Ru2VO6 (Cmmm)

This crystal was modelled from Ta2VO6 (P42/mnm) by replacing Ta by Ru, then rearranging the V and Ru atoms into a pattern of space group Cmmm.

Method
We optimised the atoms and lattice with plane-wave r2SCAN in our DFT code, keeping the symmetry. We then ran the hybrid HSE06 (our DFT code) on the result.

Computing times, on virtual CPUs of a shared AMD EPYC server
Method | k-points | One run
r2SCAN (our DFT code) | 7×7×4 | 87 s on 1 CPU
r2SCAN (VASP) | 7×7×4 | not given
rMS-RPBEl (VASP) | 7×7×4 | not given
r2SCAN (our DFT code, second run) | 7×7×4 | 56 s on 1 CPU
HSEsol (our DFT code) | 7×7×4 | 2.1 min on 8 CPUs
HSE06 (our DFT code) | 7×7×4 | 97 s on 8 CPUs
PBEsol+DMFT (w2dynamics) | 8×8×4 | not given
One run is the wall time to compute the 18-atom cell from scratch, at fixed geometry with those k-points, plus any analysis of its bands, orbitals and charges, which differs between methods. DMFT's k-points and times are for primitive cells, which can have fewer atoms, and one run covers its bands and all the iterations of its loop.

HSE06 tends to make a metal's bands too wide and its moments too large, so a GGA is often nearer to measurement. The density of states is a broadened average over interpolated bands, and can be 20% or more from the value at the Fermi level itself.

Properties
Formation energy (eV/atom): r2SCAN gives −1.638
Volume per atom (Å³): r2SCAN gives 10.15
Density of states within 0.4 eV of E_F (states/eV per atom): r2SCAN gives 0.50, HSE06 gives 0.23

It has no band gap in r2SCAN, and the states at the Fermi level are mainly Ru d and O p. It has none in HSEsol or HSE06 either. Dynamical mean-field theory (PBEsol+DMFT in w2dynamics; U = 4.8 eV and J = 0.62 eV on Ru d; U = 5.8 eV and J = 0.64 eV on V d; a static U of 8 eV on O p) describes the paramagnet at 600 K. Such results depend on U and J, and some true Mott insulators stay metals. The paramagnet is a Fermi liquid. It has a mass enhancement of 1.5 and no large unscreened d moment.

Stability
At 0 K, PBEsol in our DFT code finds no imaginary vibration at the zone centre, though the machine-learned potential SevenNet-l3i5 finds it unstable, with imaginary vibration at the zone centre (down to 265i cm⁻¹). In r2SCAN another ordering, of space group P-421m, lies 25 meV/atom lower.

Structure
The crystal is orthorhombic (Cmmm). Its primitive cell in fractional coordinates:
a, b, c = 4.645, 4.645, 8.464 Å; α, β, γ = 90°, 90°, 89.68°
O 0.2802 0.2802 0.0044
O 0.7119 0.7119 0.0044
O 0.1996 0.7925 0.4868
O 0.7925 0.1996 0.4868
O 0.2802 0.2802 0.3289
O 0.6958 0.6958 0.6667
O 0.1996 0.7925 0.8465
O 0.8053 0.1868 0.1667
O 0.7119 0.7119 0.3289
O 0.2963 0.2963 0.6667
O 0.7925 0.1996 0.8465
O 0.1868 0.8053 0.1667
V 0.996 0.996 0.9944
V 0.996 0.996 0.3389
Ru 0.496 0.496 0.4896
Ru 0.996 0.996 0.6667
Ru 0.496 0.496 0.8437
Ru 0.496 0.496 0.1667